Relaxed structures: LiCo3O6

One point defect at a time was put into LiCo3O6: Co vacancy (site 1 of 2); Co vacancy (site 2 of 2). The perfect cell has 30 atoms. Its lattice was held, and the atoms relaxed.

LiCo3O6 (C2/m), spin-polarized, relaxed in PBEsol (VASP):
{"group": "C2/m", "cell": {"a": 4.817, "b": 8.315, "c": 5.1, "beta": 108.56}, "sites": [["Co", "2c", 0, 0, 0.5], ["Co", "4h", 0, 0.3302, 0.5], ["Li", "2b", 0, 0.5, 0], ["O", "4i", 0.2264, 0.5, 0.6928], ["O", "8j", 0.2371, 0.1633, 0.6996]]}

A neutral Co vacancy (site 1 of 2) in LiCo3O6 (C2/m), 30-atom cell, spin-polarized, relaxed in PBEsol (VASP):
{"group": "C2", "cell": {"a": 9.796, "b": 8.315, "c": 8.053, "beta": 117.67}, "sites": [["Co", "2b", 0, 0.1841, 0.5], ["Co", "2b", 0, 0.8383, 0.5], ["Co", "4c", 0.1617, 0.6751, 0.8289], ["Co", "4c", 0.1665, 0.01, 0.834], ["Co", "4c", 0.1686, 0.3476, 0.827], ["Li", "2a", 0, 0.1913, 0], ["Li", "4c", 0.1767, 0.5129, 0.4539], ["O", "4c", 0.0228, 0.8433, 0.7418], ["O", "4c", 0.0261, 0.1796, 0.7458], ["O", "4c", 0.0315, 0.5094, 0.7621], ["O", "4c", 0.1421, 0.0111, 0.5897], ["O", "4c", 0.1511, 0.6927, 0.5996], ["O", "4c", 0.1516, 0.3297, 0.5964], ["O", "4c", 0.1868, 0.0149, 0.0762], ["O", "4c", 0.1914, 0.342, 0.0734], ["O", "4c", 0.1924, 0.6764, 0.0768]]}

A neutral Co vacancy (site 2 of 2) in LiCo3O6 (C2/m), 30-atom cell, spin-polarized, relaxed in PBEsol (VASP):
{"group": "C2/m", "cell": {"a": 9.796, "b": 8.315, "c": 8.053, "beta": 117.67}, "sites": [["Co", "4g", 0, 0.1734, 0], ["Co", "4i", 0.159, 0, 0.3357], ["Co", "8j", 0.1665, 0.3351, 0.3265], ["Li", "2d", 0, 0.5, 0.5], ["Li", "4i", 0.1782, 0.5, 0.956], ["O", "4i", 0.0309, 0.5, 0.2682], ["O", "4i", 0.1415, 0, 0.0925], ["O", "4i", 0.1892, 0, 0.5798], ["O", "8j", 0.0224, 0.1693, 0.242], ["O", "8j", 0.1516, 0.3193, 0.0978], ["O", "8j", 0.1932, 0.3374, 0.5751]]}
